Crystal record: MgSn2Zn3S3Se3 (P31m)

This crystal was built from MgZnSSe (P3m1; itself made from ZnS by substitution) by replacing 66.7% of the Mg by Sn in an ordered pattern.

How was it computed?
PBE: plane-wave DFT (our DFT code), gave the structure
HSE06@PBE: hybrid DFT (GPAW), at the PBE geometry
PET-OMat-S: machine-learned potential, relaxed for itself

Computing times, on virtual CPUs of a shared Intel Xeon (Granite Rapids) server
Method | k-points | One run
PBE (our DFT code) | 4×4×4 | 2.6 min on 1 CPU
HSE06@PBE (GPAW) | 2×3×3 | not given
PET-OMat-S | n/a | under 1 s on 1 CPU
One run is the wall time to compute the 12-atom cell from scratch, at fixed geometry with those k-points, plus any analysis of its bands, orbitals and charges, which differs between methods.

A machine-learned potential finds that this structure, once disturbed, distorts and gains at least 21 meV per atom. The HSE06@PBE k-mesh misses a band edge, which was reached by a step of 0.23 eV along the PBE bands. The formation energy's elemental references include the S8 molecule.

Where are the atoms?
{"space_group": "P31m (No. 157)", "abc_angstrom": [6.859, 6.859, 7.681], "angles": [90, 90, 120], "sites": [["Sn", "2b", 0.3333, 0.6667, 0.0116], ["Mg", "1a", 0, 0, 0.0276], ["S", "2b", 0.3333, 0.6667, 0.436], ["S", "1a", 0, 0, 0.3656], ["Zn", "3c", 0, 0.3299, 0.4901], ["Se", "3c", 0, 0.3114, 0.8304]]}

What is known of its stability?
At 0 K, PBE finds a vibration that is very soft or unstable.

What does the calculation predict?
Method | Band gap (eV) | Formation energy (eV/atom) | Volume per atom (Å³)
PBE | 0.70 | −0.593 | 26.08
HSE06@PBE | 1.26 | n/a | n/a
PET-OMat-S | n/a | −0.598 | 26.15

In PBE the gap is indirect; the valence edge is mainly S p and Se p.